Triclinic C10H12As2 from first principles

This crystal was modelled from C10H12N2 (P-1) by replacing N by As.

Method
r2SCAN+D3(BJ): meta-GGA DFT (our DFT code), gave the structure
HSE06+D3(BJ): hybrid DFT (VASP), at the r2SCAN+D3(BJ) geometry

Computing times, on virtual CPUs of a shared AMD EPYC server
Method | k-points | One run
r2SCAN+D3(BJ) (our DFT code) | 4×3×2 | 3.5 min on 1 CPU
r2SCAN+rVV10 (VASP) | 4×3×2 | not given
MS-PBEl (VASP) | 4×3×2 | not given
B1WC (VASP) | 2×2×1 | not given
HSE06+D3(BJ) (VASP) | 2×2×1 | not given
One run is the wall time to compute the 48-atom cell from scratch, at fixed geometry with those k-points, plus any analysis of its bands, orbitals and charges, which differs between methods.

An atom moved by 2.3 Å as the cell relaxed, so its bonds may not be those that it was built with. The cell's proportions changed by 69% as it relaxed. The formation energy's elemental references include diamond-cubic C.

Properties
Method | Band gap (eV) | Formation energy (eV/atom) | Volume per atom (Å³)
r2SCAN+D3(BJ) | 2.95 | 0.015 | 10.63
HSE06+D3(BJ) | 3.58 | n/a | n/a

In r2SCAN+D3(BJ) the gap is nearly direct; the valence edge is mainly C p; the conduction edge is mainly C p and As p.

Stability
At 0 K, r2SCAN+D3(BJ) finds no imaginary vibration at the zone centre.

Structure
data_C10H12As2
_symmetry_space_group_name_H-M 'P-1'
_symmetry_Int_Tables_number 2
_cell_length_a 7.375
_cell_length_b 7.483
_cell_length_c 9.897
_cell_angle_alpha 92.32
_cell_angle_beta 90.17
_cell_angle_gamma 110.76
loop_
_atom_site_label
_atom_site_fract_x
_atom_site_fract_y
_atom_site_fract_z
H1 0.8207 0.0022 0.4495
H2 0.208 0.1849 0.9634
H3 0.4458 0.7332 0.0174
H4 0.7317 0.3093 0.1917
H5 0.2355 0.6815 0.5595
H6 0.53 0.1469 0.7563
H7 0.4287 0.6079 0.2367
H8 0.1489 0.7926 0.3503
H9 0.1054 0.5468 0.3456
H10 0.0603 0.3689 0.8481
H11 0.1632 0.7905 0.0963
H12 0.1178 0.5421 0.0924
C1 0.2735 0.2024 0.0638
C2 0.4722 0.2488 0.0749
C3 0.5761 0.2744 0.1962
C4 0.4924 0.256 0.324
C5 0.2922 0.2091 0.344
C6 0.6089 0.2833 0.4477
C7 0.5168 0.2616 0.5663
C8 0.3963 0.7203 0.2956
C9 0.1787 0.6785 0.293
C10 0.0954 0.6596 0.1504
As1 0.1077 0.1668 0.2084
As2 0.2415 0.2136 0.5371